Relaxed structures: NiCu2

Films of NiCu2 with (110) faces were cut to different thicknesses. Each has the bulk's composition, and bare surfaces. The in-plane lattice was held at the bulk's, and all atoms relaxed.

NiCu2 (Fm-3m), relaxed in r2SCAN:
{"group": "Fm-3m", "cell": {"a": 5.406}, "sites": [["Cu", "8c", 0.25, 0.25, 0.25], ["Ni", "4a", 0, 0, 0]]}

NiCu2 (Fm-3m), relaxed in r2SCAN+rVV10:
{"group": "Fm-3m", "cell": {"a": 5.383}, "sites": [["Cu", "8c", 0.25, 0.25, 0.25], ["Ni", "4a", 0, 0, 0]]}

The (110) surface of NiCu2 (Fm-3m), 5.6 Å film, relaxed in r2SCAN:
9
Lattice="3.8226 0 0 0 5.4059 0 0 0 16.7605" pbc="T T F"
Ni 1.911 2.703 6.381
Cu 0 1.416 6.588
Cu 0 3.99 6.588
Ni 0 0 8.38
Cu 1.911 1.391 8.38
Cu 1.911 4.015 8.38
Cu 0 1.416 10.173
Cu 0 3.99 10.173
Ni 1.911 2.703 10.379

The (110) surface of NiCu2 (Fm-3m), 5.6 Å film, relaxed in LDA:
9
Lattice="3.7601 0 0 0 5.3176 0 0 0 16.7605" pbc="T T F"
Ni 1.88 2.659 6.411
Cu 0 1.39 6.615
Cu 0 3.927 6.615
Ni 0 0 8.38
Cu 1.88 1.37 8.38
Cu 1.88 3.948 8.38
Cu 0 1.39 10.146
Cu 0 3.927 10.146
Ni 1.88 2.659 10.35

The (110) surface of NiCu2 (Fm-3m), 5.6 Å film, relaxed in r2SCAN+rVV10:
9
Lattice="3.8061 0 0 0 5.3826 0 0 0 16.7605" pbc="T T F"
Ni 1.903 2.691 6.382
Cu 0 1.4 6.583
Cu 0 3.983 6.583
Ni 0 0 8.38
Cu 1.903 1.389 8.38
Cu 1.903 3.993 8.38
Cu 0 1.4 10.178
Cu 0 3.983 10.178
Ni 1.903 2.691 10.379

The (110) surface of NiCu2 (Fm-3m), 7.5 Å film, relaxed in r2SCAN:
12
Lattice="3.8226 0 0 0 5.4059 0 0 0 18.6407" pbc="T T F"
Ni 1.911 2.703 6.324
Cu 0 1.389 6.591
Cu 0 4.017 6.591
Cu 1.911 1.35 8.265
Cu 1.911 4.056 8.265
Ni 0 0 8.453
Ni 1.911 2.703 10.188
Cu 0 1.353 10.375
Cu 0 4.053 10.375
Cu 1.911 1.314 12.05
Cu 1.911 4.092 12.05
Ni 0 0 12.316

The (110) surface of NiCu2 (Fm-3m), 7.5 Å film, relaxed in LDA:
12
Lattice="3.7601 0 0 0 5.3176 0 0 0 18.6407" pbc="T T F"
Ni 1.88 2.659 6.369
Cu 0 1.36 6.636
Cu 0 3.958 6.636
Cu 1.88 1.329 8.279
Cu 1.88 3.989 8.279
Ni 0 0 8.475
Ni 1.88 2.659 10.166
Cu 0 1.33 10.362
Cu 0 3.987 10.362
Cu 1.88 1.299 12.005
Cu 1.88 4.019 12.005
Ni 0 0 12.271

The (110) surface of NiCu2 (Fm-3m), 7.5 Å film, relaxed in r2SCAN+rVV10:
12
Lattice="3.8061 0 0 0 5.3826 0 0 0 18.6407" pbc="T T F"
Ni 1.903 2.691 6.321
Cu 0 1.373 6.592
Cu 0 4.01 6.592
Cu 1.903 1.348 8.264
Cu 1.903 4.034 8.264
Ni 0 0 8.46
Ni 1.903 2.691 10.181
Cu 0 1.343 10.377
Cu 0 4.04 10.377
Cu 1.903 1.318 12.049
Cu 1.903 4.064 12.049
Ni 0 0 12.319

The (110) surface of NiCu2 (Fm-3m), 9.4 Å film, relaxed in r2SCAN:
15
Lattice="3.8226 0 0 0 5.4059 0 0 0 20.5209" pbc="T T F"
Ni 1.911 2.703 6.356
Cu 0 1.388 6.551
Cu 0 4.018 6.551
Cu 1.911 1.368 8.301
Cu 1.911 4.038 8.301
Ni 0 0 8.389
Cu 0 1.381 10.26
Ni 1.911 2.703 10.26
Cu 0 4.025 10.26
Ni 0 0 12.131
Cu 1.911 1.368 12.22
Cu 1.911 4.038 12.22
Cu 0 1.388 13.969
Cu 0 4.018 13.969
Ni 1.911 2.703 14.165

The (110) surface of NiCu2 (Fm-3m), 9.4 Å film, relaxed in LDA:
15
Lattice="3.7601 0 0 0 5.3176 0 0 0 20.5209" pbc="T T F"
Ni 1.88 2.659 6.412
Cu 0 1.363 6.609
Cu 0 3.955 6.609
Cu 1.88 1.348 8.331
Cu 1.88 3.97 8.331
Ni 0 0 8.422
Cu 0 1.36 10.26
Ni 1.88 2.659 10.26
Cu 0 3.958 10.26
Ni 0 0 12.099
Cu 1.88 1.348 12.19
Cu 1.88 3.97 12.19
Cu 0 1.363 13.911
Cu 0 3.955 13.911
Ni 1.88 2.659 14.109

The (110) surface of NiCu2 (Fm-3m), 9.4 Å film, relaxed in r2SCAN+rVV10:
15
Lattice="3.8061 0 0 0 5.3826 0 0 0 20.5209" pbc="T T F"
Ni 1.903 2.691 6.359
Cu 0 1.373 6.554
Cu 0 4.009 6.554
Cu 1.903 1.366 8.305
Cu 1.903 4.017 8.305
Ni 0 0 8.395
Cu 0 1.373 10.26
Ni 1.903 2.691 10.26
Cu 0 4.01 10.26
Ni 0 0 12.126
Cu 1.903 1.366 12.216
Cu 1.903 4.017 12.216
Cu 0 1.373 13.967
Cu 0 4.009 13.967
Ni 1.903 2.691 14.162

The (110) surface of NiCu2 (Fm-3m), 11.3 Å film, relaxed in r2SCAN:
18
Lattice="3.8226 0 0 0 5.4059 0 0 0 22.4011" pbc="T T F"
Ni 1.911 2.703 6.312
Cu 0 1.388 6.545
Cu 0 4.018 6.545
Cu 1.911 1.362 8.256
Cu 1.911 4.044 8.256
Ni 0 0 8.396
Ni 1.911 2.703 10.193
Cu 0 1.362 10.288
Cu 0 4.044 10.288
Cu 1.911 1.341 12.113
Cu 1.911 4.065 12.113
Ni 0 0 12.208
Ni 1.911 2.703 14.005
Cu 0 1.341 14.145
Cu 0 4.064 14.145
Cu 1.911 1.315 15.856
Cu 1.911 4.091 15.856
Ni 0 0 16.089

The (110) surface of NiCu2 (Fm-3m), 11.3 Å film, relaxed in LDA:
18
Lattice="3.7601 0 0 0 5.3176 0 0 0 22.4011" pbc="T T F"
Ni 1.88 2.659 6.385
Cu 0 1.361 6.62
Cu 0 3.956 6.62
Cu 1.88 1.34 8.3
Cu 1.88 3.977 8.3
Ni 0 0 8.446
Ni 1.88 2.659 10.204
Cu 0 1.339 10.307
Cu 0 3.979 10.307
Cu 1.88 1.32 12.094
Cu 1.88 3.998 12.094
Ni 0 0 12.197
Ni 1.88 2.659 13.955
Cu 0 1.319 14.101
Cu 0 3.999 14.101
Cu 1.88 1.298 15.781
Cu 1.88 4.02 15.781
Ni 0 0 16.016

The (110) surface of NiCu2 (Fm-3m), 11.3 Å film, relaxed in r2SCAN+rVV10:
18
Lattice="3.8061 0 0 0 5.3826 0 0 0 22.4011" pbc="T T F"
Ni 1.903 2.691 6.318
Cu 0 1.372 6.552
Cu 0 4.01 6.552
Cu 1.903 1.359 8.262
Cu 1.903 4.023 8.262
Ni 0 0 8.408
Ni 1.903 2.691 10.193
Cu 0 1.354 10.293
Cu 0 4.028 10.293
Cu 1.903 1.337 12.108
Cu 1.903 4.046 12.108
Ni 0 0 12.208
Ni 1.903 2.691 13.993
Cu 0 1.332 14.139
Cu 0 4.051 14.139
Cu 1.903 1.319 15.849
Cu 1.903 4.064 15.849
Ni 0 0 16.084
